Relaxed structures: Ru3PtNi2

In Ru3PtNi2, every Ru atom was replaced by Fe, Co or Ir. Each began in the structure of Ru3PtNi2, and the atoms and the lattice relaxed within its symmetry.

Ru3PtNi2 (P3m1), spin-polarized, relaxed in LDA (our DFT code) (doubtful):
{"group": "P3m1", "cell": {"a": 2.653, "c": 12.363}, "sites": [["Ni", "1a", 0, 0, 0.2531], ["Ni", "1c", "2/3", "1/3", 0.4029], ["Pt", "1a", 0, 0, 0.5725], ["Ru", "1a", 0, 0, 0.9236], ["Ru", "1c", "2/3", "1/3", 0.0918], ["Ru", "1c", "2/3", "1/3", 0.7562]]}

Fe3PtNi2 (P3m1), spin-polarized, relaxed in PBEsol (VASP) (doubtful):
{"group": "P3m1", "cell": {"a": 2.576, "c": 12.472}, "sites": [["Fe", "1a", 0, 0, 0.9233], ["Fe", "1c", "2/3", "1/3", 0.091], ["Fe", "1c", "2/3", "1/3", 0.7553], ["Ni", "1a", 0, 0, 0.2467], ["Ni", "1c", "2/3", "1/3", 0.4034], ["Pt", "1a", 0, 0, 0.5802]]}

Fe3PtNi2 (P3m1), spin-polarized, relaxed in LDA (our DFT code) (doubtful):
{"group": "P3m1", "cell": {"a": 2.547, "c": 12.306}, "sites": [["Fe", "1a", 0, 0, 0.9238], ["Fe", "1c", "2/3", "1/3", 0.0906], ["Fe", "1c", "2/3", "1/3", 0.7566], ["Ni", "1a", 0, 0, 0.2458], ["Ni", "1c", "2/3", "1/3", 0.4026], ["Pt", "1a", 0, 0, 0.5807]]}

Fe3PtNi2 (P3m1), spin-polarized, relaxed in r2SCAN (our DFT code) (doubtful):
{"group": "P3m1", "cell": {"a": 2.606, "c": 12.662}, "sites": [["Fe", "1a", 0, 0, 0.9235], ["Fe", "1c", "2/3", "1/3", 0.0921], ["Fe", "1c", "2/3", "1/3", 0.754], ["Ni", "1a", 0, 0, 0.2488], ["Ni", "1c", "2/3", "1/3", 0.403], ["Pt", "1a", 0, 0, 0.5785]]}

Co3PtNi2 (P3m1), spin-polarized, relaxed in LDA (our DFT code) (doubtful):
{"group": "P3m1", "cell": {"a": 2.536, "c": 11.962}, "sites": [["Co", "1a", 0, 0, 0.9233], ["Co", "1c", "2/3", "1/3", 0.0827], ["Co", "1c", "2/3", "1/3", 0.7653], ["Ni", "1a", 0, 0, 0.2415], ["Ni", "1c", "2/3", "1/3", 0.4024], ["Pt", "1a", 0, 0, 0.5849]]}

Co3PtNi2 (P3m1), spin-polarized, relaxed in r2SCAN (our DFT code) (doubtful):
{"group": "P3m1", "cell": {"a": 2.573, "c": 12.255}, "sites": [["Co", "1a", 0, 0, 0.9227], ["Co", "1c", "2/3", "1/3", 0.0829], ["Co", "1c", "2/3", "1/3", 0.7644], ["Ni", "1a", 0, 0, 0.2422], ["Ni", "1c", "2/3", "1/3", 0.4028], ["Pt", "1a", 0, 0, 0.5849]]}

Ir3PtNi2 (P3m1), spin-polarized, relaxed in LDA (our DFT code) (doubtful):
{"group": "P3m1", "cell": {"a": 2.675, "c": 12.588}, "sites": [["Ir", "1a", 0, 0, 0.9241], ["Ir", "1c", "2/3", "1/3", 0.0987], ["Ir", "1c", "2/3", "1/3", 0.7506], ["Ni", "1a", 0, 0, 0.2571], ["Ni", "1c", "2/3", "1/3", 0.4025], ["Pt", "1a", 0, 0, 0.5671]]}

Fe3PtNi2 (P3m1), held on the lattice of Ru3PtNi2, spin-polarized, relaxed in PBEsol (VASP) (doubtful):
{"group": "P3m1", "cell": {"a": 2.67, "c": 12.483}, "sites": [["Fe", "1a", 0, 0, 0.923], ["Fe", "1c", "2/3", "1/3", 0.0914], ["Fe", "1c", "2/3", "1/3", 0.7545], ["Ni", "1a", 0, 0, 0.2469], ["Ni", "1c", "2/3", "1/3", 0.404], ["Pt", "1a", 0, 0, 0.5802]]}

Fe3PtNi2 (P3m1), held on the lattice of Ru3PtNi2, spin-polarized, relaxed in LDA (our DFT code) (doubtful):
{"group": "P3m1", "cell": {"a": 2.653, "c": 12.364}, "sites": [["Fe", "1a", 0, 0, 0.9235], ["Fe", "1c", "2/3", "1/3", 0.0911], ["Fe", "1c", "2/3", "1/3", 0.7556], ["Ni", "1a", 0, 0, 0.246], ["Ni", "1c", "2/3", "1/3", 0.4031], ["Pt", "1a", 0, 0, 0.5807]]}

Fe3PtNi2 (P3m1), held on the lattice of Ru3PtNi2, spin-polarized, relaxed in r2SCAN (our DFT code) (doubtful):
{"group": "P3m1", "cell": {"a": 2.687, "c": 12.549}, "sites": [["Fe", "1a", 0, 0, 0.9241], ["Fe", "1c", "2/3", "1/3", 0.0924], ["Fe", "1c", "2/3", "1/3", 0.7535], ["Ni", "1a", 0, 0, 0.2484], ["Ni", "1c", "2/3", "1/3", 0.4032], ["Pt", "1a", 0, 0, 0.5784]]}
